Relaxed structures: Nb2CN

One point defect at a time was put into Nb2CN: N vacancy; C interstitial. The perfect cell has 28 atoms. Its lattice was held, and the atoms relaxed.

A neutral C interstitial in Nb2CN (R-3m), 28-atom cell, relaxed in PBEsol (VASP):
29
Lattice="1.563 -4.5121 5.1157 -3.1261 -3.6097 -5.1157 4.6891 -0.9024 -5.1157" pbc="T T T"
Nb 1.44 -4.456 -6.478
C 2.897 -3.46 -5.178
N 1.497 -6.317 -5.143
N -0.094 -3.582 -5.138
N 4.003 -4.106 -4.752
Nb 1.457 -8.115 -3.776
Nb 2.972 -5.489 -3.774
Nb -0.024 -5.404 -3.791
Nb -1.579 -2.672 -3.763
Nb 1.439 -2.599 -3.808
Nb 4.695 -2.526 -3.762
C -0.077 -7.189 -2.58
C 3.057 -7.224 -2.6
C -1.595 -4.452 -2.551
C 1.526 -4.462 -2.602
C 3.037 -1.777 -2.597
C 4.657 -4.446 -2.52
C -0.092 -1.729 -2.546
Nb 0.004 -3.593 -1.461
Nb -1.577 -6.255 -1.351
Nb 1.49 -6.322 -1.372
Nb 4.569 -6.252 -1.385
Nb 3.097 -3.561 -1.422
Nb 1.486 -0.861 -1.373
N -0.005 -5.508 -0.049
N 3.026 -5.334 -0.046
N 6.183 -5.347 -0.028
N 1.648 -2.605 -0.043
Nb 1.499 -4.453 1.356
